Relaxed structures: TiRh3

In TiRh3, a fraction x of the Ti atoms was replaced by V. Every composition used one cell of 12 atoms with 3 of these sites, and the atoms and the lattice relaxed.

TiRh3 (R-3m), relaxed in r2SCAN (our DFT code):
{"group": "R-3m", "cell": {"a": 5.403, "c": 6.616}, "sites": [["Rh", "9e", 0, 0.5, 0], ["Ti", "3a", 0, 0, 0]]}

TiRh3 (R-3m), relaxed in PBEsol (our DFT code):
{"group": "R-3m", "cell": {"a": 5.374, "c": 6.579}, "sites": [["Rh", "9e", 0, 0.5, 0], ["Ti", "3a", 0, 0, 0]]}

TiRh3 (R-3m), relaxed in MS-PBEl (VASP):
{"group": "R-3m", "cell": {"a": 5.406, "c": 6.617}, "sites": [["Rh", "9e", 0, 0.5, 0], ["Ti", "3a", 0, 0, 0]]}

TiRh3 (R-3m), relaxed in HSE06 (our DFT code):
{"group": "R-3m", "cell": {"a": 5.377, "c": 6.588}, "sites": [["Rh", "9e", 0, 0.5, 0], ["Ti", "3a", 0, 0, 0]]}

TiRh3 (R-3m), relaxed in HSE12s (our DFT code):
{"group": "R-3m", "cell": {"a": 5.362, "c": 6.569}, "sites": [["Rh", "9e", 0, 0.5, 0], ["Ti", "3a", 0, 0, 0]]}

Ti2VRh9 (P-3m1), relaxed in PBEsol (our DFT code):
{"group": "P-3m1", "cell": {"a": 5.352, "c": 6.553}, "sites": [["Rh", "3e", 0, 0.5, 0], ["Rh", "6i", 0.1654, 0.3307, 0.3302], ["Ti", "2d", "1/3", "2/3", 0.6651], ["V", "1a", 0, 0, 0]]}

Ti2VRh9 (P-3m1), relaxed in MS-PBEl (VASP):
{"group": "P-3m1", "cell": {"a": 5.381, "c": 6.588}, "sites": [["Rh", "3e", 0, 0.5, 0], ["Rh", "6i", 0.1652, 0.3304, 0.3298], ["Ti", "2d", "1/3", "2/3", 0.6653], ["V", "1a", 0, 0, 0]]}

Ti2VRh9 (P-3m1), relaxed in HSE06 (our DFT code):
{"group": "P-3m1", "cell": {"a": 5.352, "c": 6.556}, "sites": [["Rh", "3e", 0, 0.5, 0], ["Rh", "6i", 0.1653, 0.3306, 0.3301], ["Ti", "2d", "1/3", "2/3", 0.6651], ["V", "1a", 0, 0, 0]]}

Ti2VRh9 (P-3m1), relaxed in HSE12s (our DFT code):
{"group": "P-3m1", "cell": {"a": 5.336, "c": 6.537}, "sites": [["Rh", "3e", 0, 0.5, 0], ["Rh", "6i", 0.1653, 0.3307, 0.3302], ["Ti", "2d", "1/3", "2/3", 0.6651], ["V", "1a", 0, 0, 0]]}

TiV2Rh9 (P-3m1), relaxed in PBEsol (our DFT code):
{"group": "P-3m1", "cell": {"a": 5.33, "c": 6.528}, "sites": [["Rh", "3e", 0, 0.5, 0], ["Rh", "6i", 0.168, 0.336, 0.3363], ["Ti", "1a", 0, 0, 0], ["V", "2d", "1/3", "2/3", 0.6682]]}

TiV2Rh9 (P-3m1), relaxed in MS-PBEl (VASP):
{"group": "P-3m1", "cell": {"a": 5.357, "c": 6.559}, "sites": [["Rh", "3e", 0, 0.5, 0], ["Rh", "6i", 0.1682, 0.3363, 0.3367], ["Ti", "1a", 0, 0, 0], ["V", "2d", "1/3", "2/3", 0.6677]]}

TiV2Rh9 (P-3m1), relaxed in HSE06 (our DFT code):
{"group": "P-3m1", "cell": {"a": 5.329, "c": 6.526}, "sites": [["Rh", "3e", 0, 0.5, 0], ["Rh", "6i", 0.1681, 0.3362, 0.3365], ["Ti", "1a", 0, 0, 0], ["V", "2d", "1/3", "2/3", 0.668]]}

VRh3 (R-3m), relaxed in r2SCAN (our DFT code):
{"group": "R-3m", "cell": {"a": 5.336, "c": 6.539}, "sites": [["Rh", "9e", 0, 0.5, 0], ["V", "3a", 0, 0, 0]]}

VRh3 (R-3m), relaxed in PBEsol (our DFT code):
{"group": "R-3m", "cell": {"a": 5.31, "c": 6.507}, "sites": [["Rh", "9e", 0, 0.5, 0], ["V", "3a", 0, 0, 0]]}

VRh3 (started in R-3m), relaxed in MS-PBEl (VASP):
{"group": "Pm-3m", "cell": {"a": 3.771}, "sites": [["Rh", "3c", 0, 0.5, 0.5], ["V", "1a", 0, 0, 0]]}

VRh3 (started in R-3m), relaxed in HSE06 (our DFT code):
{"group": "Pm-3m", "cell": {"a": 3.752}, "sites": [["Rh", "3c", 0, 0.5, 0.5], ["V", "1a", 0, 0, 0]]}

VRh3 (R-3m), relaxed in HSE12s (our DFT code):
{"group": "R-3m", "cell": {"a": 5.289, "c": 6.476}, "sites": [["Rh", "9e", 0, 0.5, 0], ["V", "3a", 0, 0, 0]]}
